Relaxed structures: In4As3Sb

In In4As3Sb, every In atom was replaced by Al or Ga. Each began in the structure of In4As3Sb, and the atoms and the lattice relaxed within its symmetry.

Ga4As3Sb (Cm), relaxed in PBEsol (VASP):
{"group": "Cm", "cell": {"a": 13.54, "b": 4.087, "c": 7.081, "beta": 100.07}, "sites": [["As", "2a", 0.0017, 0, 0.0065], ["As", "2a", 0.2496, 0.5, 0.2491], ["As", "2a", 0.4981, 0, 0.4951], ["Ga", "2a", 0.1818, 0.5, 0.545], ["Ga", "2a", 0.1855, 0, 0.0754], ["Ga", "2a", 0.4349, 0.5, 0.3129], ["Ga", "2a", 0.4477, 0, 0.8158], ["Sb", "2a", 0.2507, 0, 0.7503]]}

Ga4As3Sb (Cm), held on the lattice of In4As3Sb, relaxed in PBEsol (VASP):
{"group": "Cm", "cell": {"a": 14.533, "b": 4.384, "c": 7.598, "beta": 100.07}, "sites": [["As", "2a", 0.0024, 0, 0.0054], ["As", "2a", 0.2487, 0.5, 0.2507], ["As", "2a", 0.4996, 0, 0.4963], ["Ga", "2a", 0.1828, 0.5, 0.5462], ["Ga", "2a", 0.1851, 0, 0.0745], ["Ga", "2a", 0.4357, 0.5, 0.3132], ["Ga", "2a", 0.4462, 0, 0.8149], ["Sb", "2a", 0.2495, 0, 0.7488]]}
